Relaxed structures: Ta2O5

In Ta2O5, every Ta atom was replaced by V or Nb. Each began in the structure of Ta2O5, and the atoms and the lattice relaxed within its symmetry.

V2O5 (I4/mmm), unstable to distortion according to a learned potential, relaxed in LDA (VASP):
{"group": "I4/mmm", "cell": {"a": 4.9, "c": 8.693}, "sites": [["O", "2a", 0, 0, 0], ["O", "8f", 0.25, 0.25, 0.25], ["V", "4e", 0, 0, 0.1994]]}

Nb2O5 (I4/mmm), unstable to distortion according to a learned potential, relaxed in LDA (VASP):
{"group": "I4/mmm", "cell": {"a": 5.196, "c": 9.576}, "sites": [["Nb", "4e", 0, 0, 0.1958], ["O", "2a", 0, 0, 0], ["O", "8f", 0.25, 0.25, 0.25]]}

V2O5 (I4/mmm), held on the lattice of Ta2O5, relaxed in LDA (VASP):
{"group": "I4/mmm", "cell": {"a": 5.222, "c": 9.562}, "sites": [["O", "2a", 0, 0, 0], ["O", "8f", 0.25, 0.25, 0.25], ["V", "4e", 0, 0, 0.1962]]}
